Relaxed structures: Co4SiGe3

In Co4SiGe3, every Co atom was replaced by Ru or Ir. Each began in the structure of Co4SiGe3, and the atoms and the lattice relaxed within its symmetry.

Co4SiGe3 (R3), relaxed in PBEsol:
{"group": "R3", "cell": {"a": 6.414, "c": 7.793}, "sites": [["Co", "3a", 0, 0, 0.8647], ["Co", "9b", 0.0961, 0.6899, 0.0443], ["Ge", "9b", 0.0453, 0.2744, 0.6141], ["Si", "3a", 0, 0, 0.1603]]}

Co4SiGe3 (R3), relaxed in r2SCAN:
{"group": "R3", "cell": {"a": 6.425, "c": 7.805}, "sites": [["Co", "3a", 0, 0, 0.866], ["Co", "9b", 0.0955, 0.6885, 0.0438], ["Ge", "9b", 0.0455, 0.2749, 0.614], ["Si", "3a", 0, 0, 0.1606]]}

Ru4SiGe3 (R3), relaxed in PBEsol:
{"group": "R3", "cell": {"a": 6.812, "c": 8.237}, "sites": [["Ge", "9b", 0.0497, 0.2762, 0.613], ["Ru", "3a", 0, 0, 0.873], ["Ru", "9b", 0.0889, 0.6751, 0.0413], ["Si", "3a", 0, 0, 0.1644]]}

Ru4SiGe3 (R3), held on the lattice of Co4SiGe3, relaxed in PBEsol:
{"group": "R3", "cell": {"a": 6.414, "c": 7.793}, "sites": [["Ge", "9b", 0.0434, 0.2727, 0.6143], ["Ru", "3a", 0, 0, 0.8615], ["Ru", "9b", 0.0956, 0.6903, 0.0454], ["Si", "3a", 0, 0, 0.1591]]}
